Relaxed structures: TiNb2MoN4

The amount of C in TiNb2MoN4 was varied, by putting it in place of one N atom (next to 3 Mo and 3 Nb) in cells of 32 and 8 atoms. In each cell the atoms and the lattice relaxed.

C substituting for N (next to 3 Mo and 3 Nb) in TiNb2MoN4 (P-3m1), 6.25% C, relaxed in PBEsol (VASP):
{"group": "P3m1", "cell": {"a": 5.812, "c": 11.184}, "sites": [["C", "1a", 0, 0, 0.8742], ["Mo", "1c", "2/3", "1/3", 0], ["Mo", "3d", 0.1612, 0.3223, 0.9995], ["N", "1a", 0, 0, 0.6194], ["N", "1b", "1/3", "2/3", 0.128], ["N", "1b", "1/3", "2/3", 0.3796], ["N", "3d", 0.0016, 0.5008, 0.8744], ["N", "3d", 0.3333, 0.1666, 0.127], ["N", "3d", 0.3335, 0.1668, 0.3798], ["N", "3d", 0.5009, 0.0017, 0.6193], ["Nb", "1c", "2/3", "1/3", 0.2526], ["Nb", "1c", "2/3", "1/3", 0.7469], ["Nb", "3d", 0.1671, 0.3342, 0.253], ["Nb", "3d", 0.1673, 0.3345, 0.7469], ["Ti", "1c", "2/3", "1/3", 0.4998], ["Ti", "3d", 0.1664, 0.3327, 0.4999]]}

C substituting for N (next to 3 Mo and 3 Nb) in TiNb2MoN4 (P-3m1), 25% C, relaxed in PBEsol (VASP):
8
Lattice="2.9246 0 0 -1.4623 2.5327 0 0 0 11.1566" pbc="T T T"
N 0 1.688 1.451
Nb 0 0 2.831
N 0 1.688 4.253
Ti 0 0 5.576
N 1.462 0.844 6.861
Nb 0 0 8.316
C 1.462 0.844 9.775
Mo 0 0 11.142
